Relaxed structures: BaZn2P2

Films of BaZn2P2 with (100) faces were cut to different thicknesses. Each has the bulk's composition, and bare surfaces. The in-plane lattice was held at the bulk's, and all atoms relaxed.

BaZn2P2 (I4/mmm), relaxed in r2SCAN:
{"group": "I4/mmm", "cell": {"a": 4.002, "c": 13.279}, "sites": [["Ba", "2a", 0, 0, 0], ["P", "4e", 0, 0, 0.3585], ["Zn", "4d", 0, 0.5, 0.25]]}

The (100) surface of BaZn2P2 (I4/mmm), 4.0 Å film, relaxed in r2SCAN:
10
Lattice="13.2787 0 0 0 4.0023 0 0 0 14.9811" pbc="T T F"
Ba 0 0 5.585
P 2.343 2.001 6.059
P 10.936 2.001 6.059
Zn 3.328 0 6.666
Zn 9.951 0 6.666
Zn 3.312 2.001 8.315
Zn 9.967 2.001 8.315
P 4.297 0 8.922
P 8.982 0 8.922
Ba 6.639 2.001 9.396

The (100) surface of BaZn2P2 (I4/mmm), 4.0 Å film, relaxed in PBEsol:
10
Lattice="12.9878 0 0 0 3.9622 0 0 0 14.9811" pbc="T T F"
Ba 0 0 5.547
P 2.291 1.981 6.044
P 10.697 1.981 6.044
Zn 3.281 0 6.668
Zn 9.707 0 6.668
Zn 3.213 1.981 8.313
Zn 9.775 1.981 8.313
P 4.203 0 8.937
P 8.785 0 8.937
Ba 6.494 1.981 9.434

The (100) surface of BaZn2P2 (I4/mmm), 5.9 Å film, relaxed in r2SCAN:
15
Lattice="13.2787 0 0 0 4.0023 0 0 0 16.9622" pbc="T T F"
P 2.137 2.001 6.337
P 11.142 2.001 6.337
Zn 3.176 0 6.648
Zn 10.103 0 6.648
Ba 6.639 2.001 6.678
Ba 0 0 8.481
P 4.923 0 8.481
P 8.356 0 8.481
Zn 3.235 2.001 8.481
Zn 10.043 2.001 8.481
Zn 3.176 0 10.314
Zn 10.103 0 10.314
Ba 6.639 2.001 10.284
P 2.137 2.001 10.625
P 11.142 2.001 10.625

The (100) surface of BaZn2P2 (I4/mmm), 5.9 Å film, relaxed in PBEsol:
15
Lattice="12.9878 0 0 0 3.9622 0 0 0 16.9622" pbc="T T F"
P 2.055 1.981 6.341
P 10.933 1.981 6.341
Zn 3.124 0 6.659
Zn 9.864 0 6.659
Ba 6.494 1.981 6.669
Ba 0 0 8.481
P 4.845 0 8.481
P 8.143 0 8.481
Zn 3.152 1.981 8.481
Zn 9.835 1.981 8.481
Zn 3.124 0 10.303
Zn 9.864 0 10.303
Ba 6.494 1.981 10.293
P 2.055 1.981 10.622
P 10.933 1.981 10.622

The (100) surface of BaZn2P2 (I4/mmm), 7.9 Å film, relaxed in r2SCAN:
20
Lattice="13.2787 0 0 0 4.0023 0 0 0 18.9433" pbc="T T F"
P 2.261 2.001 6.305
P 11.018 2.001 6.305
Zn 3.326 0 6.673
Zn 9.953 0 6.673
Ba 6.639 2.001 7.022
Ba 0 0 7.725
Zn 3.348 2.001 8.49
Zn 9.931 2.001 8.49
P 4.857 0 8.607
P 8.422 0 8.607
P 1.782 2.001 10.336
P 11.496 2.001 10.336
Zn 3.292 0 10.453
Zn 9.987 0 10.453
Ba 6.639 2.001 11.218
Ba 0 0 11.922
Zn 3.314 2.001 12.27
Zn 9.965 2.001 12.27
P 4.378 0 12.638
P 8.901 0 12.638

The (100) surface of BaZn2P2 (I4/mmm), 7.9 Å film, relaxed in PBEsol:
20
Lattice="12.9878 0 0 0 3.9622 0 0 0 18.9433" pbc="T T F"
P 2.195 1.981 6.332
P 10.793 1.981 6.332
Zn 3.279 0 6.702
Zn 9.709 0 6.702
Ba 6.494 1.981 6.99
Ba 0 0 7.826
Zn 3.287 1.981 8.508
Zn 9.701 1.981 8.508
P 4.805 0 8.635
P 8.182 0 8.635
P 1.689 1.981 10.308
P 11.299 1.981 10.308
Zn 3.207 0 10.435
Zn 9.781 0 10.435
Ba 6.494 1.981 11.118
Ba 0 0 11.953
Zn 3.215 1.981 12.241
Zn 9.773 1.981 12.241
P 4.299 0 12.611
P 8.689 0 12.611
